Relaxed structures: TiFePd2

In TiFePd2, every Ti atom was replaced by Mn or Zr. Each began in the structure of TiFePd2, and the atoms and the lattice relaxed within its symmetry.

TiFePd2 (I4/mmm), spin-polarized, relaxed in LDA (GPAW):
{"group": "I4/mmm", "cell": {"a": 3.767, "c": 7.564}, "sites": [["Fe", "2b", 0, 0, 0.5], ["Pd", "4d", 0, 0.5, 0.25], ["Ti", "2a", 0, 0, 0]]}

TiFePd2 (I4/mmm), spin-polarized, relaxed in HSEsol (our DFT code):
{"group": "I4/mmm", "cell": {"a": 3.86, "c": 7.584}, "sites": [["Fe", "2b", 0, 0, 0.5], ["Pd", "4d", 0, 0.5, 0.25], ["Ti", "2a", 0, 0, 0]]}

MnFePd2 (I4/mmm), spin-polarized, not the ground state, relaxed in PBEsol (our DFT code) (doubtful: it relaxed to a cell whose proportions differ from the given one's by over 8%):
{"group": "I4/mmm", "cell": {"a": 3.887, "c": 7.257}, "sites": [["Fe", "2b", 0, 0, 0.5], ["Mn", "2a", 0, 0, 0], ["Pd", "4d", 0, 0.5, 0.25]]}

MnFePd2 (I4/mmm), spin-polarized, not the ground state, relaxed in r2SCAN-L (VASP):
{"group": "I4/mmm", "cell": {"a": 4.083, "c": 7.039}, "sites": [["Fe", "2b", 0, 0, 0.5], ["Mn", "2a", 0, 0, 0], ["Pd", "4d", 0, 0.5, 0.25]]}

MnFePd2 (I4/mmm), spin-polarized, not the ground state, relaxed in HSE06 (our DFT code):
{"group": "I4/mmm", "cell": {"a": 4.116, "c": 7.017}, "sites": [["Fe", "2b", 0, 0, 0.5], ["Mn", "2a", 0, 0, 0], ["Pd", "4d", 0, 0.5, 0.25]]}

ZrFePd2 (I4/mmm), spin-polarized, relaxed in PBEsol (our DFT code):
{"group": "I4/mmm", "cell": {"a": 3.907, "c": 7.942}, "sites": [["Fe", "2b", 0, 0, 0.5], ["Pd", "4d", 0, 0.5, 0.25], ["Zr", "2a", 0, 0, 0]]}

ZrFePd2 (I4/mmm), spin-polarized, relaxed in r2SCAN-L (VASP):
{"group": "I4/mmm", "cell": {"a": 3.978, "c": 8.052}, "sites": [["Fe", "2b", 0, 0, 0.5], ["Pd", "4d", 0, 0.5, 0.25], ["Zr", "2a", 0, 0, 0]]}

ZrFePd2 (I4/mmm), spin-polarized, relaxed in HSEsol (our DFT code):
{"group": "I4/mmm", "cell": {"a": 3.985, "c": 7.835}, "sites": [["Fe", "2b", 0, 0, 0.5], ["Pd", "4d", 0, 0.5, 0.25], ["Zr", "2a", 0, 0, 0]]}

ZrFePd2 (I4/mmm), spin-polarized, relaxed in HSE06 (our DFT code):
{"group": "I4/mmm", "cell": {"a": 4.038, "c": 7.876}, "sites": [["Fe", "2b", 0, 0, 0.5], ["Pd", "4d", 0, 0.5, 0.25], ["Zr", "2a", 0, 0, 0]]}

MnFePd2 (I4/mmm), held on the lattice of TiFePd2, spin-polarized, relaxed in r2SCAN (our DFT code):
{"group": "I4/mmm", "cell": {"a": 3.867, "c": 7.675}, "sites": [["Fe", "2b", 0, 0, 0.5], ["Mn", "2a", 0, 0, 0], ["Pd", "4d", 0, 0.5, 0.25]]}

MnFePd2 (I4/mmm), held on the lattice of TiFePd2, spin-polarized, relaxed in PBEsol (our DFT code):
{"group": "I4/mmm", "cell": {"a": 3.812, "c": 7.63}, "sites": [["Fe", "2b", 0, 0, 0.5], ["Mn", "2a", 0, 0, 0], ["Pd", "4d", 0, 0.5, 0.25]]}

MnFePd2 (I4/mmm), held on the lattice of TiFePd2, spin-polarized, relaxed in r2SCAN-L (VASP):
{"group": "I4/mmm", "cell": {"a": 3.871, "c": 7.742}, "sites": [["Fe", "2b", 0, 0, 0.5], ["Mn", "2a", 0, 0, 0], ["Pd", "4d", 0, 0.5, 0.25]]}

MnFePd2 (I4/mmm), held on the lattice of TiFePd2, spin-polarized, relaxed in HSE06 (our DFT code):
{"group": "I4/mmm", "cell": {"a": 3.91, "c": 7.634}, "sites": [["Fe", "2b", 0, 0, 0.5], ["Mn", "2a", 0, 0, 0], ["Pd", "4d", 0, 0.5, 0.25]]}
